Crystal record: CsRbCu4Cl4I2 (Pm)

CsRbCu4Cl4I2 was modelled from CsCu2Cl2I (P21/m) by making a 1 + 1 superlattice of Cs and Rb (010) planes.

Structure relaxed by r2SCAN in the program VASP. Also run on that structure: the hybrid HSE06 (VASP). Relaxed separately: PBEsol (GPAW).

Computing times, on virtual CPUs of a shared Intel Xeon server
Method | k-points | One run
r2SCAN (VASP) | 5×4×3 | not given
r2SCAN (GPAW) | 5×4×3 | 5.9 min on 8 CPUs
PBEsol (GPAW) | 5×4×3 | 6.3 min on 2 CPUs
mBEEF (VASP) | 5×4×3 | not given
r2SCAN+rVV10 (VASP) | 5×4×3 | not given
r2SCAN0 (VASP) | 3×2×2 | not given
HSE06 (VASP) | 3×2×2 | not given
One run is the wall time to compute the 12-atom cell from scratch, at fixed geometry with those k-points, plus any analysis of its bands, orbitals and charges, which differs between methods.

Spin-orbit coupling is left out of the properties listed below, though the crystal holds I. The formation energy's elemental references include the I2 molecule.

The crystal is monoclinic (Pm). Its primitive cell in extended XYZ format, in Å:
12
Lattice="0 0 -5.4321 2.696 -7.0935 0 -8.7381 0.0379 0" pbc="T T T"
Cl 0.035 -6.207 -1.358
Cl -6.132 -0.768 -4.074
Cl -4.476 -2.684 -1.358
Cl -1.613 -4.481 -4.074
Cu 0.345 -4.327 -5.392
Cu -6.39 -2.709 -5.404
Cu -6.39 -2.709 -2.744
Cu 0.345 -4.327 -2.756
I 0.155 -2.086 -1.358
I -6.171 -4.99 -4.074
Rb -3.249 -5.835 -1.358
Cs -2.712 -1.21 -4.074

At 0 K, the machine-learned potential SevenNet-l3i5 finds no imaginary vibration in a supercell of 48 atoms.

Method | Band gap (eV) | Formation energy (eV/atom) | Volume per atom (Å³) | Harmonic-mean electron mass (m_e)
r2SCAN | 2.45 | −1.082 | 28.01 | 0.413
HSE06 | 3.48 | n/a | n/a | n/a
PBEsol | 2.03 | −0.953 | 27.01 | 0.370

In r2SCAN the gap is direct; the valence edge is mainly Cu d. r2SCAN0 typically makes a semiconductor's gap 0.7 eV too wide. The hybrid r2SCAN0 in the program VASP disagrees on the band gap, giving 4.45 eV. The machine-learned potential SevenNet-l3i5 disagrees on the volume per atom, giving 30.05 Å³.